Trigonal WC2SiO8 from first principles

This crystal was modelled from SnGe2SiO8 (P3; itself made from SiO2 by substitution) by replacing Sn by W, then replacing Ge by C.

Structure relaxed by rev-vdW-DF2 in the program VASP.

Computing times, on virtual CPUs of a shared server
Method | k-points | One run
rev-vdW-DF2 (VASP) | 7×7×3 | 3 min on 8 CPUs
One run is the wall time to compute the 12-atom cell from scratch, at fixed geometry with those k-points, plus any analysis of its bands, orbitals and charges, which differs between methods.

An atom moved by 0.8 Å as the cell relaxed, so its bonds may not be those that it was built with. The cell's proportions changed by 22% as it relaxed. A machine-learned potential finds that this structure, once disturbed, distorts and gains at least 294 meV per atom. The formation energy's elemental references include diamond-cubic C. The density of states is a broadened average over interpolated bands, and can be 20% or more from the value at the Fermi level itself.

The crystal is trigonal (P3). Its primitive cell in extended XYZ format, in Å:
12
Lattice="4.7393 0 0 -2.3697 4.1044 0 0 0 11.2939" pbc="T T T"
O 3.652 1.646 0.126
O 0.804 1.321 5.027
O 3.193 0.036 5.027
O 1.488 2.34 0.126
O 3.112 2.747 5.027
O 2.37 1.368 8.749
O 0 2.736 2.35
O 1.969 0.119 0.126
Si 0 2.736 0.799
C 2.37 1.368 0.188
C 2.37 1.368 7.598
W 0 2.736 4.386

Formation energy (eV/atom): rev-vdW-DF2 gives −1.384
Volume per atom (Å³): rev-vdW-DF2 gives 18.31
Density of states within 0.4 eV of E_F (states/eV per atom): rev-vdW-DF2 gives 0.36

It has no band gap in rev-vdW-DF2, and the states at the Fermi level are mainly O p and C p.